Relaxed structures: Ba2PbSnO6

In Ba2PbSnO6, every Ba atom was replaced by Ca or Sr. Each began in the structure of Ba2PbSnO6, and the atoms and the lattice relaxed within its symmetry.

Ba2PbSnO6 (P4/mmm), unstable to distortion according to a learned potential, relaxed in PBE (CP2K):
{"group": "P4/mmm", "cell": {"a": 4.315, "c": 8.623}, "sites": [["Ba", "2h", 0.5, 0.5, 0.2559], ["O", "2e", 0, 0.5, 0.5], ["O", "2f", 0, 0.5, 0], ["O", "2g", 0, 0, 0.2595], ["Pb", "1a", 0, 0, 0], ["Sn", "1b", 0, 0, 0.5]]}

Ca2PbSnO6 (P4/mmm), unstable to distortion according to a learned potential, relaxed in PBE (CP2K):
{"group": "P4/mmm", "cell": {"a": 4.189, "c": 8.376}, "sites": [["Ca", "2h", 0.5, 0.5, 0.2616], ["O", "2e", 0, 0.5, 0.5], ["O", "2f", 0, 0.5, 0], ["O", "2g", 0, 0, 0.2586], ["Pb", "1a", 0, 0, 0], ["Sn", "1b", 0, 0, 0.5]]}

Sr2PbSnO6 (P4/mmm), unstable to distortion according to a learned potential, relaxed in PBE (CP2K):
{"group": "P4/mmm", "cell": {"a": 4.237, "c": 8.468}, "sites": [["O", "2e", 0, 0.5, 0.5], ["O", "2f", 0, 0.5, 0], ["O", "2g", 0, 0, 0.2586], ["Pb", "1a", 0, 0, 0], ["Sn", "1b", 0, 0, 0.5], ["Sr", "2h", 0.5, 0.5, 0.2582]]}

Sr2PbSnO6 (P4/mmm), held on the lattice of Ba2PbSnO6, relaxed in PBE (CP2K):
{"group": "P4/mmm", "cell": {"a": 4.315, "c": 8.623}, "sites": [["O", "2e", 0, 0.5, 0.5], ["O", "2f", 0, 0.5, 0], ["O", "2g", 0, 0, 0.2599], ["Pb", "1a", 0, 0, 0], ["Sn", "1b", 0, 0, 0.5], ["Sr", "2h", 0.5, 0.5, 0.26]]}
